Crystal record: La2Fe2Al2C (C2/m)

The starting structure is a calculated one from the Alexandria database (agm004545507).

The geometry is from r2SCAN (VASP, 520 eV cutoff) under symmetry constraints. Values from PBEsol (VASP) and the machine-learned potential MACE-MPA-0 follow a separate relaxation.

Computing times, on virtual CPUs of a shared Intel Xeon server
Method | k-points | One run
r2SCAN (VASP) | 11×11×7 | 6.2 min on 16 CPUs
PBEsol (VASP) | 11×11×7 | 3.8 min on 6 CPUs
MS0 (VASP) | 11×11×7 | 11 min on 6 CPUs
MACE-MPA-0 | n/a | under 1 s on 1 CPU
One run is the wall time to compute the 7-atom cell from scratch, at fixed geometry with those k-points, plus any analysis of its bands, orbitals and charges, which differs between methods.

The properties listed below are for a state with no moment on Fe. The formation energy's elemental references include diamond-cubic C. The density of states is a broadened average over interpolated bands, and can be 20% or more from the value at the Fermi level itself.

Method | Formation energy (eV/atom) | Volume per atom (Å³) | Bulk modulus (GPa) | Density of states at E_F (states/eV per atom)
r2SCAN | −0.205 | 19.05 | n/a | 0.60
PBEsol | −0.297 | 18.13 | n/a | 0.73
MACE-MPA-0 | −0.313 | 18.50 | 69 | n/a

It has no band gap in r2SCAN.

At 0 K, MACE-MPA-0 finds no imaginary vibration in a supercell of 56 atoms.

data_La2Fe2Al2C
_symmetry_space_group_name_H-M 'C2/m'
_symmetry_Int_Tables_number 12
_cell_length_a 11.323
_cell_length_b 4.169
_cell_length_c 7.446
_cell_angle_alpha 90
_cell_angle_beta 130.65
_cell_angle_gamma 90
loop_
_atom_site_label
_atom_site_fract_x
_atom_site_fract_y
_atom_site_fract_z
C1 0 0 0
Al1 0.1809 0 0.606
Fe1 0.1852 0 0.2888
La1 0.4456 0 0.1784